Relaxed structures: Ge3Si2C

In Ge3Si2C, one Si atom in 8 (next to 4 Ge) was replaced by Mg, Al or Ga. All runs used one cell of 24 atoms, in which the atoms and the lattice relaxed.

Ge3Si2C (P3m1), relaxed in PBEsol (GPAW):
{"group": "P3m1", "cell": {"a": 3.672, "c": 9.245}, "sites": [["C", "1c", "2/3", "1/3", 0.4193], ["Ge", "1a", 0, 0, 0.7321], ["Ge", "1b", "1/3", "2/3", 0.09], ["Ge", "1c", "2/3", "1/3", 0.2021], ["Si", "1a", 0, 0, 0.4732], ["Si", "1b", "1/3", "2/3", 0.8333]]}

Al substituting for Si (next to 4 Ge) in Ge3Si2C (P3m1), 1 in 8, relaxed in r2SCAN (VASP):
{"group": "P3m1", "cell": {"a": 7.333, "c": 9.303}, "sites": [["Al", "1a", 0, 0, 0.8417], ["C", "1c", "2/3", "1/3", 0.4121], ["C", "3d", 0.17, 0.3401, 0.4183], ["Ge", "1a", 0, 0, 0.0993], ["Ge", "1b", "1/3", "2/3", 0.7355], ["Ge", "1c", "2/3", "1/3", 0.1966], ["Ge", "3d", 0.0012, 0.5006, 0.0877], ["Ge", "3d", 0.1677, 0.3354, 0.203], ["Ge", "3d", 0.3332, 0.1666, 0.7296], ["Si", "1b", "1/3", "2/3", 0.4786], ["Si", "3d", 0.3386, 0.1693, 0.4753], ["Si", "3d", 0.5015, 0.0029, 0.8314]]}

Al substituting for Si (next to 4 Ge) in Ge3Si2C (P3m1), 1 in 8, relaxed in PBEsol (GPAW):
{"group": "P3m1", "cell": {"a": 7.309, "c": 9.369}, "sites": [["Al", "1a", 0, 0, 0.8446], ["C", "1c", "2/3", "1/3", 0.4131], ["C", "3d", 0.1701, 0.3402, 0.4197], ["Ge", "1a", 0, 0, 0.1012], ["Ge", "1b", "1/3", "2/3", 0.7341], ["Ge", "1c", "2/3", "1/3", 0.1984], ["Ge", "3d", 0.0011, 0.5005, 0.0869], ["Ge", "3d", 0.1683, 0.3366, 0.2052], ["Ge", "3d", 0.3316, 0.1658, 0.7269], ["Si", "1b", "1/3", "2/3", 0.4781], ["Si", "3d", 0.3383, 0.1692, 0.4731], ["Si", "3d", 0.5018, 0.0036, 0.8317]]}

Ga substituting for Si (next to 4 Ge) in Ge3Si2C (P3m1), 1 in 8, relaxed in r2SCAN (VASP):
{"group": "P3m1", "cell": {"a": 7.333, "c": 9.279}, "sites": [["C", "1c", "2/3", "1/3", 0.4132], ["C", "3d", 0.1692, 0.3384, 0.418], ["Ga", "1a", 0, 0, 0.8396], ["Ge", "1a", 0, 0, 0.0949], ["Ge", "1b", "1/3", "2/3", 0.7351], ["Ge", "1c", "2/3", "1/3", 0.1971], ["Ge", "3d", 0.0011, 0.5005, 0.0882], ["Ge", "3d", 0.167, 0.3341, 0.2021], ["Ge", "3d", 0.3331, 0.1665, 0.7313], ["Si", "1b", "1/3", "2/3", 0.4779], ["Si", "3d", 0.3375, 0.1687, 0.4759], ["Si", "3d", 0.5012, 0.0023, 0.832]]}

Ga substituting for Si (next to 4 Ge) in Ge3Si2C (P3m1), 1 in 8, relaxed in PBEsol (GPAW):
{"group": "P3m1", "cell": {"a": 7.316, "c": 9.339}, "sites": [["C", "1c", "2/3", "1/3", 0.414], ["C", "3d", 0.1693, 0.3386, 0.4194], ["Ga", "1a", 0, 0, 0.8416], ["Ge", "1a", 0, 0, 0.0964], ["Ge", "1b", "1/3", "2/3", 0.7336], ["Ge", "1c", "2/3", "1/3", 0.1986], ["Ge", "3d", 0.0012, 0.5006, 0.0877], ["Ge", "3d", 0.1674, 0.3348, 0.2042], ["Ge", "3d", 0.3326, 0.1663, 0.7288], ["Si", "1b", "1/3", "2/3", 0.4771], ["Si", "3d", 0.3375, 0.1687, 0.4739], ["Si", "3d", 0.5013, 0.0027, 0.8323]]}
